Crystal record: In3AlNSb3 (P3m1)

This crystal was built from Ga3AlNAs3 (P3m1; itself made from GaAs by substitution) by replacing Ga by In, then replacing As by Sb.

We optimised the atoms and lattice with plane-wave r2SCAN in our DFT code, keeping the symmetry. For comparison we relaxed it with the hybrid HSE06 (our DFT code) and PBEsol (our DFT code).

Computing times, on virtual CPUs of a shared AMD EPYC server
Method | k-points | One run
r2SCAN (our DFT code) | 10×10×3 | 70 s on 1 CPU
r2SCAN (VASP) | 10×10×3 | not given
PBEsol (our DFT code) | 10×10×3 | 54 s on 1 CPU
LAK (VASP) | 10×10×3 | not given
MS-B86bl (VASP) | 10×10×3 | not given
HSE06 (our DFT code) | 10×10×3 | 78 s on 8 CPUs
One run is the wall time to compute the 8-atom cell from scratch, at fixed geometry with those k-points, plus any analysis of its bands, orbitals and charges, which differs between methods.

A machine-learned potential finds that this structure, once disturbed, distorts and gains at least 79 meV per atom. The hardness isn't simulated, but is estimated as 0.151 times the shear modulus, by Teter's empirical rule. In tests on known covalent crystals, that was typically within 20% of the measured hardness, and at times 50% off. It leaves out the hardening of real samples by alloying, dopants and other defects. HSE06 tends to make a metal's bands too wide and its moments too large, so a GGA is often nearer to measurement.

Property | Method and value
Formation energy (eV/atom) | r2SCAN gives 0.061, HSE06 gives 0.120, PBEsol gives 0.181
Volume per atom (Å³) | r2SCAN gives 28.48, HSE06 gives 28.32, PBEsol gives 28.03
Bulk modulus (GPa) | r2SCAN gives 53, PBEsol gives 51
Vickers hardness estimate (GPa) | r2SCAN gives 2.2

It has no band gap in r2SCAN. It has none in HSE06 either. The machine-learned potential MACE-MPA-0 disagrees on the Vickers hardness estimate, giving 0.8 GPa.

At 0 K, PBEsol finds no imaginary vibration at the zone centre, though the machine-learned potential MACE-MPA-0 finds it unstable, with imaginary vibration in a supercell of 32 atoms (down to 73i cm⁻¹). In r2SCAN it is unstable against its elements.

The crystal is trigonal (P3m1). Its primitive cell in POSCAR format:
In3AlNSb3
1.0
-2.1467 3.7182 0
-2.1467 -3.7182 0
0 0 14.2715
N Al In Sb
1 1 3 3
Direct
0 0 0.9406
0 0 0.2365
0.6667 0.3333 0.5075
0.6667 0.3333 0.9724
0 0 0.7904
0.6667 0.3333 0.1733
0 0 0.4242
0.6667 0.3333 0.7032